Relaxed structures: Sn3Ge2Si

In Sn3Ge2Si, every Sn atom was replaced by C or Pb. Each began in the structure of Sn3Ge2Si, and the atoms and the lattice relaxed within its symmetry.

Sn3Ge2Si (Imm2), relaxed in r2SCAN:
{"group": "Imm2", "cell": {"a": 4.304, "b": 12.822, "c": 6.103}, "sites": [["Ge", "4d", 0, 0.3421, 0.0141], ["Si", "2b", 0, 0.5, 0.2274], ["Sn", "2a", 0, 0, 0.9708], ["Sn", "4d", 0, 0.172, 0.2619]]}

C3Ge2Si (Imm2), relaxed in PBEsol:
{"group": "Imm2", "cell": {"a": 3.179, "b": 9.499, "c": 4.655}, "sites": [["C", "2a", 0, 0, 0.0545], ["C", "4d", 0, 0.1455, 0.216], ["Ge", "4d", 0, 0.3208, 0.9717], ["Si", "2b", 0, 0.5, 0.32]]}

Pb3Ge2Si (Imm2), relaxed in PBEsol:
{"group": "Imm2", "cell": {"a": 4.436, "b": 13.178, "c": 6.293}, "sites": [["Ge", "4d", 0, 0.3455, 0.0182], ["Pb", "2a", 0, 0, 0.9637], ["Pb", "4d", 0, 0.1745, 0.2654], ["Si", "2b", 0, 0.5, 0.2191]]}

Pb3Ge2Si (Imm2), held on the lattice of Sn3Ge2Si, relaxed in r2SCAN:
{"group": "Imm2", "cell": {"a": 4.306, "b": 12.823, "c": 6.099}, "sites": [["Ge", "4d", 0, 0.3458, 0.017], ["Pb", "2a", 0, 0, 0.9656], ["Pb", "4d", 0, 0.175, 0.2646], ["Si", "2b", 0, 0.5, 0.2211]]}

Pb3Ge2Si (Imm2), held on the lattice of Sn3Ge2Si, relaxed in PBEsol:
{"group": "Imm2", "cell": {"a": 4.297, "b": 12.789, "c": 6.082}, "sites": [["Ge", "4d", 0, 0.3463, 0.0159], ["Pb", "2a", 0, 0, 0.967], ["Pb", "4d", 0, 0.1758, 0.2641], ["Si", "2b", 0, 0.5, 0.223]]}
